Computed properties of Ga3AlN2Sb2 (Cmm2)

Ga3AlN2Sb2 was built from Ga3AlN2P2 (Cmm2; itself made from Ga3AlN4 by substitution) by replacing P by Sb.

The geometry is from PBEsol (Quantum ESPRESSO, 50 Ry cutoff) under symmetry constraints. Values from the machine-learned potential MACE-MPA-0 follow a separate relaxation.

Computing times, on virtual CPUs of a shared server
Method | k-points | One run
PBEsol (Quantum ESPRESSO) | 8×8×8 | 3.2 min on 8 CPUs
LAK (VASP) | 8×8×8 | not given
MACE-MPA-0 | n/a | under 1 s on 1 CPU
One run is the wall time to compute the 8-atom cell from scratch, at fixed geometry with those k-points, plus any analysis of its bands, orbitals and charges, which differs between methods.

The cell's proportions changed by 27% as it relaxed. A machine-learned potential finds that this structure, once disturbed, distorts and gains at least 68 meV per atom. The density of states is a broadened average over interpolated bands, and can be 20% or more from the value at the Fermi level itself.

The crystal is orthorhombic (Cmm2). Its primitive cell in POSCAR format:
Ga3AlN2Sb2
1.0
0.5918 -5.1019 0
5.1044 -0.5701 0
0 0 5.723
N Al Sb Ga
2 1 2 3
Direct
0.2489 0.7511 0.2634
0.7511 0.2489 0.2634
0 0 0.0912
0.7544 0.7544 0.7805
0.2456 0.2456 0.7805
0 0.5 0.3768
0.5 0 0.3768
0.5 0.5 0.0674

At 0 K, MACE-MPA-0 finds it unstable, with imaginary vibration at the zone centre (down to 47i cm⁻¹).

Formation energy (eV/atom): PBEsol gives −0.056, MACE-MPA-0 gives −0.141
Volume per atom (Å³): PBEsol gives 18.39, MACE-MPA-0 gives 18.84
Density of states at E_F (states/eV per atom): PBEsol gives 0.30

It has no band gap in PBEsol.